Relaxed structures: WN

In WN, every W atom was replaced by Cr, Mo or Ta. Each began in the structure of WN, and the atoms and the lattice relaxed within its symmetry.

WN (P-6m2), relaxed in MS2 (VASP):
{"group": "P-6m2", "cell": {"a": 2.833, "c": 2.894}, "sites": [["N", "1e", "2/3", "1/3", 0], ["W", "1b", 0, 0, 0.5]]}

CrN (P-6m2), relaxed in MS2 (VASP):
{"group": "P-6m2", "cell": {"a": 2.659, "c": 2.581}, "sites": [["Cr", "1b", 0, 0, 0.5], ["N", "1e", "2/3", "1/3", 0]]}

TaN (P-6m2), relaxed in PBE (GPAW):
{"group": "P-6m2", "cell": {"a": 2.951, "c": 2.899}, "sites": [["N", "1e", "2/3", "1/3", 0], ["Ta", "1b", 0, 0, 0.5]]}

TaN (P-6m2), relaxed in MS2 (VASP):
{"group": "P-6m2", "cell": {"a": 2.927, "c": 2.88}, "sites": [["N", "1e", "2/3", "1/3", 0], ["Ta", "1b", 0, 0, 0.5]]}

TaN (P-6m2), held on the lattice of WN, relaxed in PBE (GPAW):
{"group": "P-6m2", "cell": {"a": 2.864, "c": 2.904}, "sites": [["N", "1e", "2/3", "1/3", 0], ["Ta", "1b", 0, 0, 0.5]]}

TaN (P-6m2), held on the lattice of WN, relaxed in MS2 (VASP):
{"group": "P-6m2", "cell": {"a": 2.833, "c": 2.894}, "sites": [["N", "1e", "2/3", "1/3", 0], ["Ta", "1b", 0, 0, 0.5]]}
